Relaxed structures: MoSSe

A uniaxial stress strained MoSSe along [11-20]. Positive strain is tensile. Indices refer to the conventional cell of the ordered crystal (R3m). The atoms and the rest of the lattice relaxed, so that the only stress is the imposed one.

MoSSe (R3m), relaxed in rev-vdW-DF2 (CP2K):
{"group": "R3m", "cell": {"a": 3.255, "c": 18.99}, "sites": [["Mo", "3a", 0, 0, 0.9965], ["S", "3a", 0, 0, 0.249], ["Se", "3a", 0, 0, 0.4206]]}

MoSSe (R3m), -2% uniaxial strain along [11-20], relaxed in PBE+D3(BJ) (VASP):
{"group": "Cm", "cell": {"a": 5.595, "b": 3.152, "c": 6.424, "beta": 106.57}, "sites": [["Mo", "2a", 0.0025, 0, 0.0108], ["S", "2a", 0.2524, 0.5, 0.2599], ["Se", "2a", 0.0791, 0.5, 0.7313]]}

MoSSe (R3m), -2% uniaxial strain along [11-20], relaxed in rev-vdW-DF2 (CP2K):
{"group": "Cm", "cell": {"a": 5.665, "b": 3.19, "c": 6.623, "beta": 106.2}, "sites": [["Mo", "2a", 0.0024, 0, 0.0105], ["S", "2a", 0.2499, 0.5, 0.2532], ["Se", "2a", 0.0817, 0.5, 0.7382]]}

MoSSe (R3m), -1% uniaxial strain along [11-20], relaxed in PBE+D3(BJ) (VASP):
{"group": "Cm", "cell": {"a": 5.583, "b": 3.184, "c": 6.414, "beta": 106.7}, "sites": [["Mo", "2a", 0.0031, 0, 0.0108], ["S", "2a", 0.2528, 0.5, 0.2598], ["Se", "2a", 0.0782, 0.5, 0.7314]]}

MoSSe (R3m), -1% uniaxial strain along [11-20], relaxed in rev-vdW-DF2 (CP2K):
{"group": "Cm", "cell": {"a": 5.652, "b": 3.223, "c": 6.613, "beta": 106.37}, "sites": [["Mo", "2a", 0.003, 0, 0.0106], ["S", "2a", 0.2504, 0.5, 0.2532], ["Se", "2a", 0.0806, 0.5, 0.7382]]}

MoSSe (R3m), +1% uniaxial strain along [11-20], relaxed in PBE+D3(BJ) (VASP):
{"group": "Cm", "cell": {"a": 5.558, "b": 3.248, "c": 6.396, "beta": 107.01}, "sites": [["Mo", "2a", 0.0042, 0, 0.0108], ["S", "2a", 0.2537, 0.5, 0.2595], ["Se", "2a", 0.0761, 0.5, 0.7317]]}

MoSSe (R3m), +1% uniaxial strain along [11-20], relaxed in rev-vdW-DF2 (CP2K):
{"group": "Cm", "cell": {"a": 5.625, "b": 3.288, "c": 6.594, "beta": 106.72}, "sites": [["Mo", "2a", 0.0041, 0, 0.0106], ["S", "2a", 0.2517, 0.5, 0.2531], ["Se", "2a", 0.0782, 0.5, 0.7384]]}

MoSSe (R3m), +2% uniaxial strain along [11-20], relaxed in PBE+D3(BJ) (VASP):
{"group": "Cm", "cell": {"a": 5.545, "b": 3.281, "c": 6.388, "beta": 107.17}, "sites": [["Mo", "2a", 0.0048, 0, 0.0109], ["S", "2a", 0.2543, 0.5, 0.2593], ["Se", "2a", 0.075, 0.5, 0.7318]]}

MoSSe (R3m), +2% uniaxial strain along [11-20], relaxed in rev-vdW-DF2 (CP2K):
{"group": "Cm", "cell": {"a": 5.61, "b": 3.32, "c": 6.584, "beta": 106.91}, "sites": [["Mo", "2a", 0.0047, 0, 0.0106], ["S", "2a", 0.2524, 0.5, 0.253], ["Se", "2a", 0.0769, 0.5, 0.7384]]}

MoSSe (R3m), +2% uniaxial strain along [11-20], other dimensions held, relaxed in PBE+D3(BJ) (VASP):
{"group": "Cm", "cell": {"a": 5.571, "b": 3.281, "c": 6.405, "beta": 106.85}, "sites": [["Mo", "2a", 0.4955, 0.5, 0.9892], ["S", "2a", 0.2477, 0, 0.742], ["Se", "2a", 0.4227, 0, 0.2668]]}

MoSSe (R3m), +2% uniaxial strain along [11-20], other dimensions held, relaxed in rev-vdW-DF2 (CP2K):
{"group": "Cm", "cell": {"a": 5.638, "b": 3.32, "c": 6.604, "beta": 106.53}, "sites": [["Mo", "2a", 0.4957, 0.5, 0.9895], ["S", "2a", 0.2499, 0, 0.7485], ["Se", "2a", 0.4205, 0, 0.26]]}
